Crystal record: Mn3Co4Sn (P4/mmm)

Mn3Co4Sn was built from Mn3Co4Ge (I4/mmm) by rearranging the Mn and Ge atoms into a pattern of space group P4/mmm, then replacing Ge by Sn.

How was it computed?
Structure relaxed by r2SCAN in the program VASP. Relaxed separately: PBEsol (VASP), the machine-learned potential SevenNet-l3i5 and SOGGA (VASP).

Computing times, on virtual CPUs of a shared Intel Xeon server
Method | k-points | One run
r2SCAN (VASP) | 7×7×13 | not given
r2SCAN (GPAW) | 7×7×13 | 8 min on 8 CPUs
PBEsol (VASP) | 7×7×13 | not given
SOGGA (VASP) | 7×7×13 | not given
SevenNet-l3i5 | n/a | under 1 s on 1 CPU
PBEsol+DMFT (w2dynamics) | 14×8×8 | not given
One run is the wall time to compute the 8-atom cell from scratch, at fixed geometry with those k-points, plus any analysis of its bands, orbitals and charges, which differs between methods. DMFT's k-points and times are for primitive cells, which can have fewer atoms, and one run covers its bands and all the iterations of its loop.

r2SCAN tends to overstate a metal's moments. The formation energy's elemental references include antiferromagnetic fcc Mn. SOGGA is a GGA for solids, which keeps the gradient expansion to second order. The density of states is a broadened average over interpolated bands, and can be 20% or more from the value at the Fermi level itself. The spins were started parallel, and another order may lie lower.

Where are the atoms?
data_Mn3Co4Sn
_symmetry_space_group_name_H-M 'P4/mmm'
_symmetry_Int_Tables_number 123
_cell_length_a 5.796
_cell_length_b 5.796
_cell_length_c 2.957
_cell_angle_alpha 90
_cell_angle_beta 90
_cell_angle_gamma 90
loop_
_atom_site_label
_atom_site_fract_x
_atom_site_fract_y
_atom_site_fract_z
Mn1 0 0 0
Mn2 0 0.5 0
Sn1 0.5 0.5 0
Co1 0.2403 0.2403 0.5

What does the calculation predict?
Property | r2SCAN | PBEsol | SevenNet-l3i5 | SOGGA
Formation energy (eV/atom) | −0.104 | 0.001 | 0.009 | −0.016
Spin moment per atom (μB) | 1.67 | 1.63 | n/a | 1.63
Volume per atom (Å³) | 12.42 | 12.01 | 12.97 | 11.92
Bulk modulus (GPa) | n/a | n/a | 106 | n/a
Density of states at E_F (states/eV per atom) | 0.78 | 0.66 | n/a | 0.66

It has no band gap in r2SCAN, and the states at the Fermi level are mainly Co d and Mn d. Dynamical mean-field theory (PBEsol+DMFT in w2dynamics; U = 7.3 eV and J = 0.88 eV on Co d; U = 6 eV and J = 0.76 eV on Mn d) describes the paramagnet at 600 K. Such results depend on U and J. The paramagnet is a bad metal, in which d electrons of Mn scatter too strongly to form quasiparticles, so it has no mass enhancement. It has unscreened d moments of up to 3.5 μB.

What is known of its stability?
At 0 K, SevenNet-l3i5 finds no imaginary vibration in a supercell of 16 atoms.